Relaxed structures: Co2Cu

In Co2Cu, every Co atom was replaced by Ni or Mo. Each began in the structure of Co2Cu, and the atoms and the lattice relaxed within its symmetry.

Ni2Cu (P-3m1), spin-polarized, relaxed in PBEsol (VASP):
{"group": "P-3m1", "cell": {"a": 2.463, "c": 24.412}, "sites": [["Cu", "2d", "1/3", "2/3", 0.789], ["Cu", "2d", "1/3", "2/3", 0.957], ["Ni", "2d", "1/3", "2/3", 0.1269], ["Ni", "2d", "1/3", "2/3", 0.2956], ["Ni", "2d", "1/3", "2/3", 0.459], ["Ni", "2d", "1/3", "2/3", 0.6228]]}

Mo2Cu (P-3m1), held on the lattice of Co2Cu, relaxed in PBEsol (VASP):
{"group": "P-3m1", "cell": {"a": 2.462, "c": 24.428}, "sites": [["Cu", "2d", "1/3", "2/3", 0.8046], ["Cu", "2d", "1/3", "2/3", 0.9648], ["Mo", "2d", "1/3", "2/3", 0.1151], ["Mo", "2d", "1/3", "2/3", 0.2759], ["Mo", "2d", "1/3", "2/3", 0.4549], ["Mo", "2d", "1/3", "2/3", 0.6346]]}
